Relaxed structures from a DFT study of Pb on Si's site in SiC (F-43m); neutral

They can include metastable forms, forms that only their symmetry keeps from distorting, and reference structures, such as a clean host or a free molecule. Many lattices were held, and may come from another functional.

A supercell with the defect (32 C, 1 Pb and 31 Si atoms), relaxed in r2SCAN:
64
Lattice="0 8.7081 0 -8.7081 0 0 0 0 8.7081" pbc="T T T"
Si -4.354 0.001 0
Pb 0 0.001 0
Si -6.493 2.216 0.011
Si -4.354 4.355 0
Si 0 4.355 0
Si -2.215 6.494 0.011
C -3.264 1.089 1.088
C -5.421 3.288 1.093
C -1.089 3.264 1.088
C -7.62 5.445 1.088
C -3.288 5.421 1.093
C -5.445 7.62 1.088
C -7.471 1.238 1.237
C -1.237 7.472 1.237
Si -6.493 0.012 2.215
Si -8.697 2.216 2.215
Si -4.351 2.182 2.181
Si -6.527 4.358 2.181
Si -2.182 4.351 2.181
Si -4.358 6.527 2.181
Si -0.012 6.494 2.215
Si -2.215 8.697 2.215
C -5.421 1.094 3.287
C -1.089 1.089 3.263
C -7.615 3.288 3.287
C -3.267 3.267 3.266
C -5.442 5.442 3.266
C -1.093 5.421 3.287
C -7.62 7.62 3.263
C -3.288 7.615 3.287
Si -4.354 0.001 4.354
Si 0 0.001 4.354
Si -6.527 2.182 4.358
Si -2.182 2.182 4.35
Si -4.354 4.355 4.354
Si 0 4.355 4.354
Si -6.527 6.527 4.35
Si -2.182 6.527 4.358
C -7.62 1.089 5.444
C -3.288 1.094 5.42
C -5.442 3.267 5.441
C -1.093 3.288 5.42
C -7.615 5.421 5.42
C -3.267 5.442 5.441
C -5.421 7.615 5.42
C -1.089 7.62 5.444
Si -2.215 0.012 6.493
Si -4.358 2.182 6.527
Si -0.012 2.216 6.493
Si -6.527 4.351 6.526
Si -2.182 4.358 6.527
Si -8.697 6.494 6.493
Si -4.351 6.527 6.526
Si -6.493 8.697 6.493
C -1.237 1.238 7.471
C -7.471 7.472 7.471
C -5.445 1.089 7.619
C -7.62 3.264 7.619
C -3.288 3.288 7.615
C -5.421 5.421 7.615
C -1.089 5.445 7.619
C -3.264 7.62 7.619
Si -2.215 2.216 8.696
Si -6.493 6.494 8.696

A supercell with the defect (108 C, 1 Pb and 107 Si atoms), relaxed in r2SCAN:
216
Lattice="0 13.0622 0 -13.0622 0 0 0 0 13.0622" pbc="T T T"
Si -8.706 0 0
Si -4.356 0 0
Pb -0.001 -0.001 0.001
Si -10.842 2.221 0.012
Si -6.531 2.179 0
Si -8.692 4.37 0.001
Si 0 4.356 0
Si -10.883 6.531 0
Si -6.531 6.531 0
Si -2.179 6.531 0
Si -4.37 8.692 0.001
Si 0 8.706 0
Si -2.221 10.841 0.012
Si -6.531 10.883 0
C -7.619 1.09 1.09
C -3.265 1.089 1.089
C -9.764 3.299 1.096
C -5.445 3.269 1.09
C -1.089 3.265 1.089
C -11.972 5.443 1.09
C -3.269 5.445 1.09
C -7.612 5.451 1.091
C -9.793 7.617 1.09
C -5.451 7.611 1.091
C -1.09 7.619 1.09
C -11.974 9.797 1.089
C -7.617 9.793 1.09
C -3.299 9.763 1.096
C -9.797 11.973 1.089
C -5.443 11.972 1.09
C -11.82 1.242 1.241
C -1.243 11.819 1.243
Si -10.841 0.013 2.22
Si -6.531 0 2.179
Si -13.049 2.221 2.22
Si -8.697 2.185 2.185
Si -4.357 2.179 2.179
Si -10.877 4.365 2.185
Si -6.53 4.358 2.18
Si -2.179 4.357 2.179
Si -8.705 6.532 2.18
Si -4.358 6.53 2.18
Si 0 6.531 2.179
Si -10.883 8.706 2.179
Si -6.532 8.705 2.18
Si -2.185 8.697 2.185
Si -0.012 10.841 2.221
Si -8.705 10.883 2.179
Si -4.365 10.878 2.185
Si -2.221 13.05 2.221
C -9.764 1.095 3.299
C -5.445 1.09 3.269
C -1.089 1.089 3.265
C -11.967 3.299 3.299
C -7.614 3.271 3.271
C -3.267 3.267 3.267
C -9.791 5.448 3.271
C -5.443 5.443 3.268
C -1.09 5.445 3.269
C -11.972 7.617 3.269
C -7.619 7.619 3.268
C -3.271 7.614 3.271
C -9.795 9.795 3.267
C -5.449 9.791 3.271
C -1.096 9.763 3.299
C -11.974 11.973 3.265
C -7.617 11.972 3.269
C -3.299 11.967 3.299
Si -8.692 0.002 4.37
Si 0 0 4.356
Si -10.877 2.185 4.365
Si -6.53 2.18 4.357
Si -2.179 2.179 4.357
Si -13.061 4.37 4.37
Si -8.705 4.358 4.357
Si -4.355 4.356 4.355
Si -10.882 6.532 4.357
Si -6.531 6.531 4.356
Si -2.18 6.53 4.358
Si -8.707 8.707 4.355
Si -4.357 8.705 4.357
Si -0.001 8.692 4.37
Si -10.883 10.883 4.357
Si -6.532 10.882 4.358
Si -2.185 10.878 4.365
Si -4.37 13.061 4.37
C -11.972 1.09 5.444
C -3.269 1.09 5.445
C -9.791 3.271 5.449
C -5.443 3.268 5.443
C -1.09 3.269 5.445
C -7.618 5.444 5.444
C -3.268 5.443 5.443
C -9.794 7.619 5.443
C -5.444 7.618 5.444
C -11.972 9.793 5.445
C -7.619 9.794 5.443
C -3.271 9.791 5.449
C -9.793 11.972 5.445
C -1.09 11.972 5.443
C -7.612 1.091 5.451
C -11.971 5.451 5.451
C -1.091 7.611 5.451
C -5.451 11.971 5.451
Si -10.883 0 6.531
Si -6.531 0 6.531
Si -2.179 0 6.531
Si -8.704 2.18 6.532
Si -4.357 2.18 6.53
Si 0 2.179 6.531
Si -10.882 4.358 6.532
Si -6.531 4.356 6.531
Si -2.18 4.358 6.53
Si -8.706 6.531 6.531
Si -4.356 6.531 6.531
Si 0 6.531 6.531
Si -10.882 8.705 6.53
Si -6.531 8.707 6.531
Si -2.18 8.705 6.532
Si -8.705 10.882 6.53
Si -4.358 10.882 6.532
Si 0 10.883 6.531
C -9.793 1.09 7.617
C -5.451 1.091 7.612
C -1.09 1.09 7.619
C -11.972 3.269 7.617
C -7.619 3.268 7.619
C -3.271 3.271 7.614
C -9.794 5.443 7.619
C -5.444 5.444 7.618
C -1.091 5.451 7.612
C -11.971 7.611 7.612
C -7.618 7.618 7.618
C -3.268 7.619 7.619
C -9.791 9.791 7.614
C -5.443 9.794 7.619
C -1.09 9.793 7.617
C -11.972 11.972 7.619
C -7.612 11.971 7.612
C -3.269 11.972 7.617
Si -4.37 0.002 8.692
Si 0 0 8.706
Si -10.883 2.179 8.705
Si -6.532 2.18 8.704
Si -2.185 2.185 8.697
Si -8.707 4.356 8.707
Si -4.357 4.357 8.705
Si -0.001 4.37 8.692
Si -10.882 6.53 8.704
Si -6.531 6.531 8.706
Si -2.18 6.532 8.705
Si -13.061 8.692 8.692
Si -8.705 8.705 8.705
Si -4.355 8.707 8.707
Si -10.877 10.878 8.697
Si -6.53 10.882 8.705
Si -2.179 10.883 8.705
Si -8.692 13.061 8.692
C -11.973 1.089 9.797
C -7.617 1.09 9.793
C -3.299 1.095 9.764
C -9.795 3.267 9.795
C -5.449 3.271 9.791
C -1.096 3.299 9.764
C -11.972 5.445 9.793
C -7.619 5.443 9.794
C -3.271 5.448 9.791
C -9.791 7.614 9.791
C -5.443 7.619 9.794
C -1.09 7.617 9.793
C -11.967 9.763 9.764
C -7.614 9.791 9.791
C -3.267 9.795 9.795
C -9.764 11.967 9.764
C -5.445 11.972 9.793
C -1.089 11.973 9.797
Si -2.22 0.013 10.841
Si -0.012 2.221 10.842
Si -13.049 10.842 10.841
Si -10.842 13.05 10.842
Si -6.531 0 10.883
Si -8.705 2.179 10.883
Si -4.365 2.185 10.877
Si -10.883 4.357 10.883
Si -6.532 4.358 10.882
Si -2.185 4.365 10.877
Si -8.704 6.53 10.882
Si -4.357 6.532 10.882
Si 0 6.531 10.883
Si -10.877 8.697 10.877
Si -6.53 8.705 10.882
Si -2.179 8.706 10.883
Si -8.697 10.878 10.877
Si -4.357 10.883 10.883
C -1.241 1.242 11.82
C -11.82 11.821 11.82
C -9.797 1.089 11.973
C -5.444 1.09 11.972
C -11.973 3.265 11.973
C -7.617 3.269 11.972
C -3.299 3.299 11.967
C -9.793 5.445 11.972
C -1.09 5.443 11.972
C -5.451 5.451 11.971
C -11.972 7.619 11.972
C -7.612 7.611 11.971
C -3.269 7.617 11.972
C -9.764 9.763 11.967
C -5.445 9.793 11.972
C -1.089 9.797 11.974
C -7.619 11.972 11.972
C -3.265 11.973 11.974
Si -2.22 2.221 13.049
Si -10.841 10.842 13.049
Si -4.37 4.37 13.061
Si -8.692 8.692 13.061

A supercell with the defect (32 C, 1 Pb and 31 Si atoms), relaxed in HSE06 with r2SCAN's correction to the forces for the k-mesh:
64
Lattice="0 8.6873 0 -8.6873 0 0 0 0 8.6873" pbc="T T T"
Si -6.477 2.21 0.01
Si -4.343 4.345 -0.001
Si -2.208 6.479 0.01
C -3.257 1.085 1.087
C -5.409 3.279 1.092
C -1.087 3.255 1.087
C -7.602 5.431 1.087
C -3.28 5.407 1.092
C -5.433 7.6 1.087
C -7.458 1.229 1.232
C -1.231 7.457 1.231
Si -6.477 0.012 2.209
Si -8.675 2.21 2.209
Si -4.339 2.177 2.175
Si -6.51 4.348 2.175
Si -2.175 4.341 2.175
Si -4.346 6.512 2.175
Si -0.01 6.479 2.208
Si -2.208 8.677 2.208
C -5.409 1.09 3.28
C -1.087 1.085 3.257
C -7.597 3.279 3.28
C -3.26 3.258 3.26
C -5.429 5.428 3.26
C -1.092 5.407 3.28
C -7.602 7.6 3.257
C -3.28 7.596 3.28
Si -8.686 0.001 4.343
Si -4.343 0.001 4.343
Si -6.51 2.177 4.346
Si -2.175 2.177 4.339
Si -4.343 4.345 4.343
Si 0.001 4.345 4.343
Si -6.51 6.512 4.339
Si -2.175 6.512 4.346
C -7.602 1.085 5.433
C -3.28 1.09 5.409
C -5.43 3.258 5.43
C -1.092 3.279 5.409
C -7.597 5.407 5.409
C -3.26 5.428 5.429
C -5.409 7.595 5.409
C -1.087 7.6 5.432
Si -2.209 0.012 6.477
Si -4.346 2.177 6.51
Si -0.01 2.21 6.477
Si -6.51 4.341 6.51
Si -2.175 4.348 6.51
Si -8.675 6.479 6.477
Si -4.339 6.512 6.51
Si -6.477 8.677 6.477
C -1.232 1.229 7.458
C -7.458 7.456 7.458
C -5.433 1.085 7.602
C -7.602 3.255 7.602
C -3.28 3.279 7.597
C -5.409 5.407 7.597
C -1.087 5.431 7.602
C -3.257 7.6 7.602
Pb -8.686 0.002 8.686
Si -4.343 0.001 8.686
Si -2.209 2.21 8.675
Si -8.686 4.345 8.686
Si -6.477 6.479 8.675

A supercell with the defect (32 C, 1 Pb and 31 Si atoms), relaxed in PBEsol with r2SCAN's correction to the forces for the k-mesh:
64
Lattice="0 8.7165 0 -8.7165 0 0 0 0 8.7165" pbc="T T T"
Si -6.498 2.218 0.008
Si -4.357 4.359 -0.001
Si -2.216 6.5 0.009
C -3.268 1.089 1.091
C -5.427 3.29 1.096
C -1.091 3.266 1.091
C -7.628 5.449 1.091
C -3.291 5.425 1.096
C -5.451 7.626 1.091
C -7.481 1.236 1.237
C -1.238 7.479 1.238
Si -6.498 0.011 2.216
Si -8.706 2.218 2.216
Si -4.354 2.184 2.182
Si -6.532 4.362 2.182
Si -2.182 4.356 2.182
Si -4.361 6.534 2.182
Si -0.009 6.5 2.216
Si -2.216 8.708 2.216
C -5.427 1.094 3.291
C -1.091 1.089 3.268
C -7.623 3.29 3.291
C -3.271 3.269 3.271
C -5.448 5.446 3.271
C -1.096 5.425 3.291
C -7.628 7.626 3.268
C -3.291 7.621 3.291
Si -8.716 0.001 4.357
Si -4.357 0.001 4.357
Si -6.532 2.184 4.36
Si -2.182 2.184 4.354
Si -4.357 4.359 4.357
Si 0.001 4.359 4.357
Si -6.532 6.534 4.354
Si -2.182 6.534 4.361
C -3.291 1.094 5.427
C -5.448 3.269 5.448
C -1.096 3.29 5.427
C -7.623 5.425 5.427
C -3.271 5.446 5.448
C -5.427 7.621 5.427
C -7.628 1.089 5.451
C -1.091 7.626 5.451
Si -2.216 0.011 6.498
Si -4.36 2.184 6.532
Si -0.008 2.218 6.498
Si -6.532 4.356 6.532
Si -2.182 4.362 6.532
Si -8.706 6.5 6.498
Si -4.354 6.534 6.532
Si -6.498 8.708 6.498
C -1.237 1.236 7.481
C -7.481 7.479 7.481
C -5.451 1.089 7.628
C -7.628 3.266 7.628
C -3.291 3.289 7.623
C -5.427 5.425 7.623
C -1.091 5.449 7.628
C -3.268 7.626 7.628
Pb -8.716 0.001 8.716
Si -4.357 0.001 8.716
Si -2.216 2.218 8.706
Si -8.716 4.359 8.716
Si -6.498 6.5 8.706
